Relaxed structures: Ti8Al4CN3

Biaxial strain was applied to Ti8Al4CN3 in the (001) plane. Positive strain is tensile. Indices refer to the conventional cell of the ordered crystal (P2/m). On the hexagonal axes of the simpler crystal in which C and N aren't told apart, (001) is of the type {0001}. The atoms and the rest of the lattice relaxed, so that the only stress is the imposed one.

Ti8Al4CN3 (P2/m), relaxed in PBE (GPAW):
{"group": "P2/m", "cell": {"a": 5.222, "b": 3.015, "c": 13.66, "beta": 90.01}, "sites": [["Al", "2m", 0.3326, 0, 0.2495], ["Al", "2n", 0.1659, 0.5, 0.751], ["C", "1h", 0.5, 0.5, 0.5], ["N", "1a", 0, 0, 0], ["N", "1c", 0, 0, 0.5], ["N", "1e", 0.5, 0.5, 0], ["Ti", "2m", 0.3315, 0, 0.5853], ["Ti", "2m", 0.3332, 0, 0.915], ["Ti", "2n", 0.1653, 0.5, 0.4155], ["Ti", "2n", 0.1668, 0.5, 0.0848]]}

Ti8Al4CN3 (P2/m), +1% biaxial strain in the (001) plane, relaxed in PBE (GPAW):
{"group": "P2/m", "cell": {"a": 5.274, "b": 3.045, "c": 13.581, "beta": 90.01}, "sites": [["Al", "2m", 0.3325, 0, 0.2495], ["Al", "2n", 0.1658, 0.5, 0.7511], ["C", "1h", 0.5, 0.5, 0.5], ["N", "1a", 0, 0, 0], ["N", "1c", 0, 0, 0.5], ["N", "1e", 0.5, 0.5, 0], ["Ti", "2m", 0.3315, 0, 0.585], ["Ti", "2m", 0.3332, 0, 0.9154], ["Ti", "2n", 0.1653, 0.5, 0.4157], ["Ti", "2n", 0.1669, 0.5, 0.0844]]}

Ti8Al4CN3 (P2/m), +2% biaxial strain in the (001) plane, relaxed in PBE (GPAW):
{"group": "P2/m", "cell": {"a": 5.326, "b": 3.076, "c": 13.495, "beta": 90.01}, "sites": [["Al", "2m", 0.3325, 0, 0.2494], ["Al", "2n", 0.1657, 0.5, 0.7512], ["C", "1h", 0.5, 0.5, 0.5], ["N", "1a", 0, 0, 0], ["N", "1c", 0, 0, 0.5], ["N", "1e", 0.5, 0.5, 0], ["Ti", "2m", 0.3315, 0, 0.5848], ["Ti", "2m", 0.3331, 0, 0.9159], ["Ti", "2n", 0.1652, 0.5, 0.416], ["Ti", "2n", 0.1669, 0.5, 0.0839]]}

Ti8Al4CN3 (P2/m), +3% biaxial strain in the (001) plane, relaxed in PBE (GPAW):
{"group": "P2/m", "cell": {"a": 5.379, "b": 3.106, "c": 13.411, "beta": 90.01}, "sites": [["Al", "2m", 0.3324, 0, 0.2493], ["Al", "2n", 0.1656, 0.5, 0.7513], ["C", "1h", 0.5, 0.5, 0.5], ["N", "1a", 0, 0, 0], ["N", "1c", 0, 0, 0.5], ["N", "1e", 0.5, 0.5, 0], ["Ti", "2m", 0.3315, 0, 0.5845], ["Ti", "2m", 0.3331, 0, 0.9165], ["Ti", "2n", 0.1652, 0.5, 0.4163], ["Ti", "2n", 0.1669, 0.5, 0.0832]]}

Ti8Al4CN3 (P2/m), +3% biaxial strain in the (001) plane, other dimensions held, relaxed in PBE (GPAW):
{"group": "P2/m", "cell": {"a": 5.379, "b": 3.106, "c": 13.66, "beta": 90.01}, "sites": [["Al", "2m", 0.3325, 0, 0.2493], ["Al", "2n", 0.1657, 0.5, 0.7513], ["C", "1h", 0.5, 0.5, 0.5], ["N", "1a", 0, 0, 0], ["N", "1c", 0, 0, 0.5], ["N", "1e", 0.5, 0.5, 0], ["Ti", "2m", 0.3316, 0, 0.5837], ["Ti", "2m", 0.3331, 0, 0.917], ["Ti", "2n", 0.1652, 0.5, 0.417], ["Ti", "2n", 0.1669, 0.5, 0.0827]]}
